Relaxed structures: TbB6

Films of TbB6 with (111) faces were cut to different thicknesses. Each has the bulk's composition, and bare surfaces. The in-plane lattice was held at the bulk's, and all atoms relaxed.

TbB6 (Pm-3m), spin-polarized, relaxed in PBEsol:
{"group": "Pm-3m", "cell": {"a": 4.086}, "sites": [["B", "6f", 0.1992, 0.5, 0.5], ["Tb", "1a", 0, 0, 0]]}

The (111) surface of TbB6 (Pm-3m), 7.1 Å film, spin-polarized, relaxed in PBEsol:
21
Lattice="5.7792 0 0 -2.8896 5.0049 0 0 0 18.6585" pbc="T T F"
B 0 2.407 6.604
B -0.805 3.801 6.604
B 0.805 3.801 6.604
Tb 2.89 1.668 7.252
B 0 0.999 7.386
B -2.024 4.505 7.386
B 2.024 4.505 7.386
B 0.876 0.506 8.834
B 4.903 0.506 8.834
B 2.89 3.993 8.834
Tb 0 3.337 9.329
B 2.014 1.163 9.824
B 3.766 1.163 9.824
B 2.89 2.68 9.824
B 2.89 0.669 11.273
B 2.024 2.168 11.273
B 3.755 2.168 11.273
Tb 0 0 11.406
B -0.805 2.872 12.054
B 0.805 2.872 12.054
B 0 4.266 12.054

The (111) surface of TbB6 (Pm-3m), 9.4 Å film, spin-polarized, relaxed in PBEsol:
28
Lattice="5.7792 0 0 -2.8896 5.0049 0 0 0 21.0178" pbc="T T F"
B 0 2.409 6.623
B -0.803 3.8 6.623
B 0.803 3.8 6.623
Tb 2.89 1.668 7.238
B 0 0.996 7.388
B -2.027 4.507 7.388
B 2.027 4.507 7.388
B 0.87 0.502 8.835
B 4.91 0.502 8.835
B 2.89 4.001 8.835
Tb 0 3.337 9.427
B 2.013 1.162 9.801
B 3.766 1.162 9.801
B 2.89 2.681 9.801
B 2.89 0.656 11.216
B 2.013 2.174 11.216
B 3.766 2.174 11.216
Tb 0 0 11.591
B -0.87 2.835 12.183
B 0.87 2.835 12.183
B 0 4.341 12.183
B 0 2.341 13.63
B -0.863 3.835 13.63
B 0.863 3.835 13.63
Tb 2.89 1.668 13.78
B 0 0.928 14.395
B -2.086 4.541 14.395
B 2.086 4.541 14.395
